Relaxed structures: CeNi2P2

In CeNi2P2, every Ni atom was replaced by Cu, Ir, Pt or Au. Each began in the structure of CeNi2P2, and the atoms and the lattice relaxed within its symmetry.

CeNi2P2 (I4/mmm), relaxed in PBEsol (GPAW):
{"group": "I4/mmm", "cell": {"a": 3.888, "c": 9.378}, "sites": [["Ce", "2a", 0, 0, 0], ["Ni", "4d", 0, 0.5, 0.25], ["P", "4e", 0, 0, 0.3749]]}

CeNi2P2 (I4/mmm), relaxed in TM (VASP):
{"group": "I4/mmm", "cell": {"a": 3.891, "c": 9.311}, "sites": [["Ce", "2a", 0, 0, 0], ["Ni", "4d", 0, 0.5, 0.25], ["P", "4e", 0, 0, 0.3757]]}

CePt2P2 (I4/mmm), unstable to distortion according to a learned potential, relaxed in PBEsol (GPAW):
{"group": "I4/mmm", "cell": {"a": 4.037, "c": 10.28}, "sites": [["Ce", "2a", 0, 0, 0], ["P", "4e", 0, 0, 0.3895], ["Pt", "4d", 0, 0.5, 0.25]]}

CeAu2P2 (I4/mmm), unstable to distortion according to a learned potential, relaxed in r2SCAN (VASP):
{"group": "I4/mmm", "cell": {"a": 3.959, "c": 12.037}, "sites": [["Au", "4d", 0, 0.5, 0.25], ["Ce", "2a", 0, 0, 0], ["P", "4e", 0, 0, 0.4037]]}

CeAu2P2 (I4/mmm), unstable to distortion according to a learned potential, relaxed in TM (VASP):
{"group": "I4/mmm", "cell": {"a": 3.938, "c": 11.759}, "sites": [["Au", "4d", 0, 0.5, 0.25], ["Ce", "2a", 0, 0, 0], ["P", "4e", 0, 0, 0.4022]]}

CeIr2P2 (I4/mmm), held on the lattice of CeNi2P2, relaxed in PBEsol (GPAW):
{"group": "I4/mmm", "cell": {"a": 3.888, "c": 9.378}, "sites": [["Ce", "2a", 0, 0, 0], ["Ir", "4d", 0, 0.5, 0.25], ["P", "4e", 0, 0, 0.39]]}
